Relaxed structures: CsRb2Au3

In CsRb2Au3, every Rb atom was replaced by Na or K. Each began in the structure of CsRb2Au3, and the atoms and the lattice relaxed within its symmetry.

CsRb2Au3 (P4/mmm), relaxed in PBEsol (VASP):
{"group": "P4/mmm", "cell": {"a": 4.074, "c": 12.2}, "sites": [["Au", "1d", 0.5, 0.5, 0.5], ["Au", "2h", 0.5, 0.5, 0.1774], ["Cs", "1a", 0, 0, 0], ["Rb", "2g", 0, 0, 0.3374]]}

CsNa2Au3 (P4/mmm), unstable to distortion according to a learned potential, relaxed in PBEsol (VASP):
{"group": "P4/mmm", "cell": {"a": 3.76, "c": 10.743}, "sites": [["Au", "1d", 0.5, 0.5, 0.5], ["Au", "2h", 0.5, 0.5, 0.235], ["Cs", "1a", 0, 0, 0], ["Na", "2g", 0, 0, 0.3544]]}

CsK2Au3 (P4/mmm), relaxed in PBEsol (VASP):
{"group": "P4/mmm", "cell": {"a": 4.007, "c": 11.63}, "sites": [["Au", "1d", 0.5, 0.5, 0.5], ["Au", "2h", 0.5, 0.5, 0.1948], ["Cs", "1a", 0, 0, 0], ["K", "2g", 0, 0, 0.3426]]}

CsK2Au3 (P4/mmm), held on the lattice of CsRb2Au3, relaxed in r2SCAN (VASP):
{"group": "P4/mmm", "cell": {"a": 4.162, "c": 12.461}, "sites": [["Au", "1d", 0.5, 0.5, 0.5], ["Au", "2h", 0.5, 0.5, 0.1915], ["Cs", "1a", 0, 0, 0], ["K", "2g", 0, 0, 0.342]]}

CsK2Au3 (P4/mmm), held on the lattice of CsRb2Au3, relaxed in PBEsol (VASP):
{"group": "P4/mmm", "cell": {"a": 4.078, "c": 12.208}, "sites": [["Au", "1d", 0.5, 0.5, 0.5], ["Au", "2h", 0.5, 0.5, 0.1896], ["Cs", "1a", 0, 0, 0], ["K", "2g", 0, 0, 0.3413]]}
